Crystal record: Ba3CaSn2O8 (P-3m1)

Ba3CaSn2O8 was modelled from Ba3CaGe2O8 (P-3m1) by replacing Ge by Sn.

How was it computed?
Structure relaxed by HSE06 in the program VASP. Relaxed separately: r2SCAN (VASP) and the machine-learned potential MACE-MPA-0.

Computing times, on virtual CPUs of a shared Intel Xeon server
Method | k-points | One run
HSE06 (VASP) | 3×3×2 | 8.5 min on 16 CPUs
r2SCAN (VASP) | 5×5×3 | 4 min on 2 CPUs
HLE17 (VASP) | 5×5×3 | 33 min on 1 CPU
r2SCAN0 (VASP) | 3×3×2 | 4.3 min on 16 CPUs
MACE-MPA-0 | n/a | under 1 s on 1 CPU
One run is the wall time to compute the 14-atom cell from scratch, at fixed geometry with those k-points, plus any analysis of its bands, orbitals and charges, which differs between methods. Semilocal runs correct the energies, forces and stresses of HSE06 (VASP) for a coarse k-mesh, and a single run's time leaves them out.

A machine-learned potential finds that this structure, once disturbed, distorts and gains at least 34 meV per atom. The HSE06 k-mesh is coarse, which can put its gap about 0.05 eV off.

What does the calculation predict?
Property | HSE06 | r2SCAN | MACE-MPA-0
Band gap (eV) | 4.59 | 3.54 | n/a
Formation energy (eV/atom) | −2.358 | −2.534 | −2.395
Volume per atom (Å³) | 17.79 | 17.77 | 18.40
Harmonic-mean electron mass (m_e) | n/a | 0.432 | n/a
Harmonic-mean hole mass (m_e) | n/a | 1.14 | n/a

In HSE06 the gap is direct; the valence edge is mainly O p; the conduction edge is mainly O p, O s and Sn s. In VASP, PBEsol gives a harmonic-mean hole mass of 1.17 m_e (while in GPAW it gives 1.07 m_e).

What is known of its stability?
At 0 K, PBEsol in the program GPAW finds it unstable, with imaginary vibration at the zone centre (down to 104i cm⁻¹).

Where are the atoms?
The crystal is trigonal (P-3m1). Its primitive cell in extended XYZ format, in Å:
14
Lattice="6.1251 0 0 -3.0625 5.3045 0 0 0 7.6667" pbc="T T T"
O 0 3.536 0.372
O 3.063 1.768 7.295
O -1.527 4.418 5.297
O 4.59 0.886 2.369
O 0 1.773 5.297
O 3.063 3.532 2.369
O 1.527 4.418 5.297
O 1.535 0.886 2.369
Ca 0 0 3.833
Sn 0 3.536 6.13
Sn 3.063 1.768 1.537
Ba 0 0 0
Ba 0 3.536 2.738
Ba 3.063 1.768 4.928